Relaxed structures: SiCo

In SiCo, one Co atom in 16 was replaced by Li, Ag or Pt. All runs used one cell of 32 atoms, in which the atoms and the lattice relaxed.

Li substituting for Co in SiCo (Pm-3m), 1 in 16, spin-polarized, relaxed in PBE:
{"group": "Fm-3m", "cell": {"a": 11.153}, "sites": [["Co", "4b", 0, 0, 0.5], ["Co", "8c", 0.25, 0.25, 0.25], ["Co", "24d", 0, 0.25, 0.25], ["Co", "24e", 0, 0, 0.2473], ["Li", "4a", 0, 0, 0], ["Si", "32f", 0.1248, 0.1248, 0.3752], ["Si", "32f", 0.1264, 0.1264, 0.1264]]}

Ag substituting for Co in SiCo (Pm-3m), 1 in 16, spin-polarized, relaxed in PBE:
{"group": "Fm-3m", "cell": {"a": 11.258}, "sites": [["Ag", "4a", 0, 0, 0], ["Co", "4b", 0, 0, 0.5], ["Co", "8c", 0.25, 0.25, 0.25], ["Co", "24d", 0, 0.25, 0.25], ["Co", "24e", 0, 0, 0.2529], ["Si", "32f", 0.1239, 0.1239, 0.3761], ["Si", "32f", 0.1311, 0.1311, 0.1311]]}

Pt substituting for Co in SiCo (Pm-3m), 1 in 16, spin-polarized, relaxed in PBE:
{"group": "Fm-3m", "cell": {"a": 11.238}, "sites": [["Co", "4b", 0, 0, 0.5], ["Co", "8c", 0.25, 0.25, 0.25], ["Co", "24d", 0, 0.25, 0.25], ["Co", "24e", 0, 0, 0.2526], ["Pt", "4a", 0, 0, 0], ["Si", "32f", 0.1242, 0.1242, 0.3758], ["Si", "32f", 0.1301, 0.1301, 0.1301]]}
